Relaxed structures: In2Bi2Se5

One point defect at a time was put into In2Bi2Se5: Se vacancy (next to 6 In); Se vacancy (next to 3 Bi); In-on-Se antisite (next to 3 Bi and 3 In). The perfect cell has 36 atoms. Its lattice was held, and the atoms relaxed.

In2Bi2Se5 (P-3m1), relaxed in r2SCAN+D3(BJ) (our DFT code):
{"group": "P-3m1", "cell": {"a": 4.151, "c": 16.343}, "sites": [["Bi", "2c", 0, 0, 0.321], ["In", "2d", "1/3", "2/3", 0.1002], ["Se", "1a", 0, 0, 0], ["Se", "2d", "1/3", "2/3", 0.415], ["Se", "2d", "1/3", "2/3", 0.7993]]}

In2Bi2Se5 (P-3m1), relaxed in LDA (VASP):
{"group": "P-3m1", "cell": {"a": 4.113, "c": 15.785}, "sites": [["Bi", "2c", 0, 0, 0.3274], ["In", "2d", "1/3", "2/3", 0.1026], ["Se", "1a", 0, 0, 0], ["Se", "2d", "1/3", "2/3", 0.4267], ["Se", "2d", "1/3", "2/3", 0.7943]]}

In2Bi2Se5 (P-3m1), relaxed in vdW-DF3-opt1 (Quantum ESPRESSO):
{"group": "P-3m1", "cell": {"a": 4.16, "c": 16.105}, "sites": [["Bi", "2c", 0, 0, 0.3261], ["In", "2d", "1/3", "2/3", 0.1023], ["Se", "1a", 0, 0, 0], ["Se", "2d", "1/3", "2/3", 0.4234], ["Se", "2d", "1/3", "2/3", 0.7945]]}

In2Bi2Se5 (P-3m1), relaxed in r2SCAN+D3(BJ)-ATM (our DFT code):
{"group": "P-3m1", "cell": {"a": 4.153, "c": 16.419}, "sites": [["Bi", "2c", 0, 0, 0.3202], ["In", "2d", "1/3", "2/3", 0.1], ["Se", "1a", 0, 0, 0], ["Se", "2d", "1/3", "2/3", 0.4138], ["Se", "2d", "1/3", "2/3", 0.7999]]}

A neutral Se vacancy (next to 6 In) in In2Bi2Se5 (P-3m1), 36-atom cell, relaxed in r2SCAN+D3(BJ) (our DFT code):
{"group": "C2", "cell": {"a": 14.38, "b": 8.302, "c": 16.343, "beta": 90.0}, "sites": [["Bi", "4c", 0.0013, 0.001, 0.3221], ["Bi", "4c", 0.0028, 0.501, 0.3149], ["Bi", "4c", 0.246, 0.2556, 0.6726], ["Bi", "4c", 0.2476, 0.7515, 0.6814], ["In", "4c", 0.0798, 0.7523, 0.0972], ["In", "4c", 0.0948, 0.2713, 0.1144], ["In", "4c", 0.1141, 0.9877, 0.9347], ["In", "4c", 0.1671, 0.4925, 0.9006], ["Se", "2a", 0, 0.4575, 0], ["Se", "4c", 0.0758, 0.2511, 0.8031], ["Se", "4c", 0.0828, 0.2475, 0.4128], ["Se", "4c", 0.0864, 0.7523, 0.4136], ["Se", "4c", 0.0873, 0.7393, 0.7995], ["Se", "4c", 0.1651, 0.5048, 0.5851], ["Se", "4c", 0.1658, 0.0027, 0.5849], ["Se", "4c", 0.1658, 0.0066, 0.1973], ["Se", "4c", 0.1683, 0.5114, 0.2004], ["Se", "4c", 0.2409, 0.2426, 0.007]]}

A neutral Se vacancy (next to 6 In) in In2Bi2Se5 (P-3m1), 36-atom cell, relaxed in rVV10 (our DFT code):
{"group": "C2", "cell": {"a": 14.704, "b": 8.489, "c": 16.408, "beta": 90.0}, "sites": [["Bi", "4c", 0.0022, 0.9989, 0.6718], ["Bi", "4c", 0.0045, 0.4982, 0.6788], ["Bi", "4c", 0.2449, 0.7442, 0.3329], ["Bi", "4c", 0.2469, 0.248, 0.3249], ["In", "4c", 0.0802, 0.247, 0.9016], ["In", "4c", 0.0966, 0.727, 0.8817], ["In", "4c", 0.1193, 0.0096, 0.0727], ["In", "4c", 0.1667, 0.5069, 0.102], ["Se", "2a", 0, 0.5465, 0], ["Se", "4c", 0.0747, 0.7489, 0.2028], ["Se", "4c", 0.0841, 0.7529, 0.5792], ["Se", "4c", 0.0857, 0.2625, 0.207], ["Se", "4c", 0.0875, 0.2477, 0.5785], ["Se", "4c", 0.1633, 0.4963, 0.4222], ["Se", "4c", 0.1654, 0.9972, 0.4227], ["Se", "4c", 0.1659, 0.9937, 0.7973], ["Se", "4c", 0.1713, 0.489, 0.7948], ["Se", "4c", 0.2401, 0.7586, 0.9923]]}

A neutral Se vacancy (next to 6 In) in In2Bi2Se5 (P-3m1), 36-atom cell, relaxed in vdW-DF3-opt1 (Quantum ESPRESSO):
{"group": "C2", "cell": {"a": 14.411, "b": 8.32, "c": 16.105, "beta": 90.0}, "sites": [["Bi", "4c", 0.0009, 0.9997, 0.1735], ["Bi", "4c", 0.0037, 0.4986, 0.1799], ["Bi", "4c", 0.2454, 0.7441, 0.8307], ["Bi", "4c", 0.2477, 0.2486, 0.8238], ["In", "4c", 0.0807, 0.2504, 0.4015], ["In", "4c", 0.0949, 0.7295, 0.3837], ["In", "4c", 0.115, 0.0084, 0.5684], ["In", "4c", 0.1671, 0.5061, 0.6013], ["Se", "2b", 0, 0.5399, 0.5], ["Se", "4c", 0.0769, 0.7492, 0.7015], ["Se", "4c", 0.0832, 0.7525, 0.0796], ["Se", "4c", 0.0864, 0.2597, 0.7045], ["Se", "4c", 0.0866, 0.2477, 0.0789], ["Se", "4c", 0.1639, 0.4963, 0.9224], ["Se", "4c", 0.1659, 0.9956, 0.2983], ["Se", "4c", 0.1661, 0.9975, 0.9227], ["Se", "4c", 0.1706, 0.4898, 0.2958], ["Se", "4c", 0.2419, 0.7562, 0.4933]]}

A neutral Se vacancy (next to 6 In) in In2Bi2Se5 (P-3m1), 36-atom cell, relaxed in r2SCAN+D3(BJ)-ATM (our DFT code):
{"group": "C2", "cell": {"a": 14.388, "b": 8.307, "c": 16.419, "beta": 90.0}, "sites": [["Bi", "4c", 0.0014, 0.9988, 0.1785], ["Bi", "4c", 0.0028, 0.499, 0.1859], ["Bi", "4c", 0.246, 0.7442, 0.8267], ["Bi", "4c", 0.2476, 0.2485, 0.8179], ["In", "4c", 0.08, 0.2479, 0.4027], ["In", "4c", 0.0949, 0.7284, 0.3857], ["In", "4c", 0.1139, 0.0127, 0.565], ["In", "4c", 0.167, 0.5075, 0.5992], ["Se", "2b", 0, 0.5425, 0.5], ["Se", "4c", 0.0756, 0.7488, 0.6965], ["Se", "4c", 0.0828, 0.7525, 0.0883], ["Se", "4c", 0.0865, 0.2478, 0.0875], ["Se", "4c", 0.0874, 0.2609, 0.7002], ["Se", "4c", 0.1652, 0.495, 0.9139], ["Se", "4c", 0.1658, 0.9971, 0.914], ["Se", "4c", 0.1659, 0.9931, 0.3029], ["Se", "4c", 0.1681, 0.4887, 0.2999], ["Se", "4c", 0.2407, 0.7575, 0.4928]]}

A neutral Se vacancy (next to 3 Bi) in In2Bi2Se5 (P-3m1), 36-atom cell, relaxed in r2SCAN+D3(BJ) (our DFT code):
{"group": "P3m1", "cell": {"a": 8.302, "c": 16.343}, "sites": [["Bi", "1b", "1/3", "2/3", 0.3259], ["Bi", "1b", "1/3", "2/3", 0.6752], ["Bi", "3d", 0.3138, 0.1569, 0.3223], ["Bi", "3d", 0.3311, 0.1656, 0.6766], ["In", "1a", 0, 0, 0.1004], ["In", "1c", "2/3", "1/3", 0.895], ["In", "3d", 0.1688, 0.3376, 0.8977], ["In", "3d", 0.5033, 0.0065, 0.1019], ["Se", "1a", 0, 0, 0.8012], ["Se", "1b", "1/3", "2/3", 0.0079], ["Se", "1c", "2/3", "1/3", 0.2042], ["Se", "1c", "2/3", "1/3", 0.5844], ["Se", "3d", 0.0059, 0.503, 0.7956], ["Se", "3d", 0.1638, 0.3275, 0.5815], ["Se", "3d", 0.1642, 0.3285, 0.1994], ["Se", "3d", 0.3278, 0.1639, 0.0069], ["Se", "3d", 0.5012, 0.0025, 0.4123]]}

A neutral Se vacancy (next to 3 Bi) in In2Bi2Se5 (P-3m1), 36-atom cell, relaxed in rVV10 (our DFT code):
{"group": "P3m1", "cell": {"a": 8.489, "c": 16.408}, "sites": [["Bi", "1b", "1/3", "2/3", 0.3335], ["Bi", "1b", "1/3", "2/3", 0.672], ["Bi", "3d", 0.3181, 0.1591, 0.327], ["Bi", "3d", 0.3308, 0.1654, 0.6708], ["In", "1a", 0, 0, 0.1028], ["In", "1c", "2/3", "1/3", 0.8942], ["In", "3d", 0.1682, 0.3364, 0.8972], ["In", "3d", 0.5024, 0.0047, 0.1052], ["Se", "1a", 0, 0, 0.7965], ["Se", "1b", "1/3", "2/3", 0.997], ["Se", "1c", "2/3", "1/3", 0.2161], ["Se", "1c", "2/3", "1/3", 0.5768], ["Se", "3d", 0.0076, 0.5038, 0.7919], ["Se", "3d", 0.1619, 0.3238, 0.2073], ["Se", "3d", 0.1638, 0.3276, 0.5753], ["Se", "3d", 0.321, 0.1605, 0.9995], ["Se", "3d", 0.5004, 0.0008, 0.4219]]}

A neutral Se vacancy (next to 3 Bi) in In2Bi2Se5 (P-3m1), 36-atom cell, relaxed in vdW-DF3-opt1 (Quantum ESPRESSO):
{"group": "P3m1", "cell": {"a": 8.32, "c": 16.105}, "sites": [["Bi", "1b", "1/3", "2/3", 0.3298], ["Bi", "1b", "1/3", "2/3", 0.6702], ["Bi", "3d", 0.316, 0.158, 0.3269], ["Bi", "3d", 0.3311, 0.1656, 0.6724], ["In", "1a", 0, 0, 0.102], ["In", "1c", "2/3", "1/3", 0.8939], ["In", "3d", 0.1688, 0.3376, 0.8964], ["In", "3d", 0.5033, 0.0065, 0.1039], ["Se", "1a", 0, 0, 0.7963], ["Se", "1b", "1/3", "2/3", 0.0076], ["Se", "1c", "2/3", "1/3", 0.2117], ["Se", "1c", "2/3", "1/3", 0.5766], ["Se", "3d", 0.0041, 0.5021, 0.7916], ["Se", "3d", 0.1642, 0.3285, 0.5742], ["Se", "3d", 0.165, 0.3301, 0.2044], ["Se", "3d", 0.3295, 0.1647, 0.006], ["Se", "3d", 0.5014, 0.0028, 0.4205]]}

A neutral Se vacancy (next to 3 Bi) in In2Bi2Se5 (P-3m1), 36-atom cell, relaxed in r2SCAN+D3(BJ)-ATM (our DFT code):
{"group": "P3m1", "cell": {"a": 8.307, "c": 16.419}, "sites": [["Bi", "1b", "1/3", "2/3", 0.3251], ["Bi", "1b", "1/3", "2/3", 0.6761], ["Bi", "3d", 0.3141, 0.1571, 0.3216], ["Bi", "3d", 0.3313, 0.1656, 0.6772], ["In", "1a", 0, 0, 0.1003], ["In", "1c", "2/3", "1/3", 0.895], ["In", "3d", 0.1686, 0.3372, 0.8976], ["In", "3d", 0.5032, 0.0064, 0.1016], ["Se", "1a", 0, 0, 0.801], ["Se", "1b", "1/3", "2/3", 0.0083], ["Se", "1c", "2/3", "1/3", 0.2036], ["Se", "1c", "2/3", "1/3", 0.5852], ["Se", "3d", 0.0059, 0.5029, 0.7959], ["Se", "3d", 0.1639, 0.3279, 0.5827], ["Se", "3d", 0.1644, 0.3287, 0.1989], ["Se", "3d", 0.3278, 0.1639, 0.0076], ["Se", "3d", 0.5012, 0.0025, 0.4111]]}

A neutral In-on-Se antisite (next to 3 Bi and 3 In) in In2Bi2Se5 (P-3m1), 36-atom cell, relaxed in r2SCAN+D3(BJ) (our DFT code):
{"group": "P3m1", "cell": {"a": 8.302, "c": 16.343}, "sites": [["Bi", "1b", "1/3", "2/3", 0.3241], ["Bi", "1b", "1/3", "2/3", 0.6768], ["Bi", "3d", 0.3261, 0.163, 0.675], ["Bi", "3d", 0.3327, 0.1663, 0.3234], ["In", "1a", 0, 0, 0.1002], ["In", "1a", 0, 0, 0.8079], ["In", "1c", "2/3", "1/3", 0.8981], ["In", "3d", 0.1692, 0.3385, 0.8944], ["In", "3d", 0.5009, 0.0018, 0.1034], ["Se", "1a", 0, 0, 0.4173], ["Se", "1b", "1/3", "2/3", 0.9903], ["Se", "1c", "2/3", "1/3", 0.2027], ["Se", "1c", "2/3", "1/3", 0.5838], ["Se", "3d", 0.0039, 0.5019, 0.4168], ["Se", "3d", 0.1638, 0.3276, 0.2012], ["Se", "3d", 0.1684, 0.3369, 0.5808], ["Se", "3d", 0.3329, 0.1664, 0.0092], ["Se", "3d", 0.5028, 0.0055, 0.7955]]}

A neutral In-on-Se antisite (next to 3 Bi and 3 In) in In2Bi2Se5 (P-3m1), 36-atom cell, relaxed in rVV10 (our DFT code):
{"group": "P3m1", "cell": {"a": 8.489, "c": 16.408}, "sites": [["Bi", "1b", "1/3", "2/3", 0.3306], ["Bi", "1b", "1/3", "2/3", 0.6714], ["Bi", "3d", 0.3291, 0.1645, 0.6674], ["Bi", "3d", 0.3328, 0.1664, 0.3284], ["In", "1a", 0, 0, 0.104], ["In", "1a", 0, 0, 0.8044], ["In", "1c", "2/3", "1/3", 0.8954], ["In", "3d", 0.1699, 0.3398, 0.8948], ["In", "3d", 0.5013, 0.0026, 0.106], ["Se", "1a", 0, 0, 0.4249], ["Se", "1b", "1/3", "2/3", 0.9904], ["Se", "1c", "2/3", "1/3", 0.2095], ["Se", "1c", "2/3", "1/3", 0.5743], ["Se", "3d", 0.0025, 0.5012, 0.4248], ["Se", "3d", 0.1635, 0.3271, 0.208], ["Se", "3d", 0.1678, 0.3356, 0.5722], ["Se", "3d", 0.3306, 0.1653, 0.0081], ["Se", "3d", 0.5009, 0.0017, 0.7887]]}

A neutral In-on-Se antisite (next to 3 Bi and 3 In) in In2Bi2Se5 (P-3m1), 36-atom cell, relaxed in LDA (VASP):
{"group": "P3m1", "cell": {"a": 8.226, "c": 15.785}, "sites": [["Bi", "1b", "1/3", "2/3", 0.3294], ["Bi", "1b", "1/3", "2/3", 0.6701], ["Bi", "3d", 0.3276, 0.1638, 0.6701], ["Bi", "3d", 0.3339, 0.167, 0.3296], ["In", "1a", 0, 0, 0.1022], ["In", "1a", 0, 0, 0.8028], ["In", "1c", "2/3", "1/3", 0.8961], ["In", "3d", 0.1682, 0.3363, 0.8939], ["In", "3d", 0.5006, 0.0012, 0.1055], ["Se", "1a", 0, 0, 0.4287], ["Se", "1b", "1/3", "2/3", 0.9912], ["Se", "1c", "2/3", "1/3", 0.2074], ["Se", "1c", "2/3", "1/3", 0.5723], ["Se", "3d", 0.0018, 0.5009, 0.429], ["Se", "3d", 0.1646, 0.3291, 0.2062], ["Se", "3d", 0.1685, 0.3371, 0.5701], ["Se", "3d", 0.338, 0.169, 0.0031], ["Se", "3d", 0.5033, 0.0065, 0.7923]]}

A neutral In-on-Se antisite (next to 3 Bi and 3 In) in In2Bi2Se5 (P-3m1), 36-atom cell, relaxed in vdW-DF3-opt1 (Quantum ESPRESSO):
{"group": "P3m1", "cell": {"a": 8.32, "c": 16.105}, "sites": [["Bi", "1b", "1/3", "2/3", 0.3285], ["Bi", "1b", "1/3", "2/3", 0.6712], ["Bi", "3d", 0.3288, 0.1644, 0.6705], ["Bi", "3d", 0.3333, 0.1666, 0.3285], ["In", "1a", 0, 0, 0.102], ["In", "1a", 0, 0, 0.8037], ["In", "1c", "2/3", "1/3", 0.8963], ["In", "3d", 0.1685, 0.3369, 0.8945], ["In", "3d", 0.5009, 0.0018, 0.1059], ["Se", "1a", 0, 0, 0.4259], ["Se", "1b", "1/3", "2/3", 0.9903], ["Se", "1c", "2/3", "1/3", 0.2081], ["Se", "1c", "2/3", "1/3", 0.575], ["Se", "3d", 0.0031, 0.5016, 0.4256], ["Se", "3d", 0.1637, 0.3274, 0.2065], ["Se", "3d", 0.1689, 0.3377, 0.5729], ["Se", "3d", 0.3374, 0.1687, 0.0036], ["Se", "3d", 0.5037, 0.0073, 0.7916]]}

A neutral In-on-Se antisite (next to 3 Bi and 3 In) in In2Bi2Se5 (P-3m1), 36-atom cell, relaxed in r2SCAN+D3(BJ)-ATM (our DFT code):
{"group": "P3m1", "cell": {"a": 8.307, "c": 16.419}, "sites": [["Bi", "1b", "1/3", "2/3", 0.3237], ["Bi", "1b", "1/3", "2/3", 0.6777], ["Bi", "3d", 0.3257, 0.1628, 0.6754], ["Bi", "3d", 0.3325, 0.1662, 0.3225], ["In", "1a", 0, 0, 0.1003], ["In", "1a", 0, 0, 0.8087], ["In", "1c", "2/3", "1/3", 0.8979], ["In", "3d", 0.1694, 0.3388, 0.8947], ["In", "3d", 0.5011, 0.0023, 0.1032], ["Se", "1a", 0, 0, 0.4161], ["Se", "1b", "1/3", "2/3", 0.9904], ["Se", "1c", "2/3", "1/3", 0.2024], ["Se", "1c", "2/3", "1/3", 0.5851], ["Se", "3d", 0.0039, 0.502, 0.4156], ["Se", "3d", 0.1637, 0.3274, 0.2008], ["Se", "3d", 0.1682, 0.3365, 0.5817], ["Se", "3d", 0.3319, 0.166, 0.0095], ["Se", "3d", 0.5021, 0.0043, 0.7957]]}
